Computed properties of RbO3 (P21)

The starting structure is a calculated one from the Materials Cloud three-dimensional crystals database, as copied in the data set Massive Atomic Diversity.

Our DFT code relaxed the cell in r2SCAN, with our DFT code's soft PAW datasets, plane waves to 500 eV, Gaussian smearing of 0.1 eV. A copy was also relaxed with PBEsol (our DFT code) and the machine-learned potential MACE-MPA-0.

Computing times, on virtual CPUs of a shared AMD EPYC server
Method | k-points | One run
r2SCAN (our DFT code) | 9×7×7 | 1.8 min on 1 CPU
PBEsol (our DFT code) | 9×7×7 | 73 s on 1 CPU
MS1 (VASP) | 9×7×7 | not given
r2SCAN+rVV10 (our DFT code) | 9×7×7 | 63 s on 1 CPU
HSE12 (our DFT code) | 9×7×7 | 97 s on 6 CPUs
HSE06 (our DFT code) | 9×7×7 | 77 s on 6 CPUs
MACE-MPA-0 | n/a | under 1 s on 1 CPU
One run is the wall time to compute the 8-atom cell from scratch, at fixed geometry with those k-points, plus any analysis of its bands, orbitals and charges, which differs between methods.

The density of states is a broadened average over interpolated bands, and can be 20% or more from the value at the Fermi level itself.

data_RbO3
_symmetry_space_group_name_H-M 'P21'
_symmetry_Int_Tables_number 4
_cell_length_a 4.269
_cell_length_b 5.452
_cell_length_c 5.883
_cell_angle_alpha 90
_cell_angle_beta 99.71
_cell_angle_gamma 90
loop_
_atom_site_label
_atom_site_fract_x
_atom_site_fract_y
_atom_site_fract_z
O1 0.2829 0.0076 0.3674
O2 0.525 0.1658 0.0897
O3 0.5555 0.0278 0.2805
Rb1 0.0619 0.5137 0.2422

At 0 K, r2SCAN finds it unstable, with imaginary vibration at the zone centre (down to 95i cm⁻¹).

Formation energy (eV/atom): r2SCAN gives −0.579, PBEsol gives −0.632, MACE-MPA-0 gives −0.824
Volume per atom (Å³): r2SCAN gives 16.87, PBEsol gives 17.21, MACE-MPA-0 gives 19.52
Bulk modulus (GPa): MACE-MPA-0 gives 19
Density of states at E_F (states/eV per atom): r2SCAN gives 0.87, PBEsol gives 0.95

It has no band gap in r2SCAN, and the states at the Fermi level are mainly O p. Local-orbital LDA in the program CP2K disagrees on the volume per atom, giving 15.42 Å³. The hybrid HSE06 in our DFT code disagrees on the formation energy, giving −0.362 eV/atom.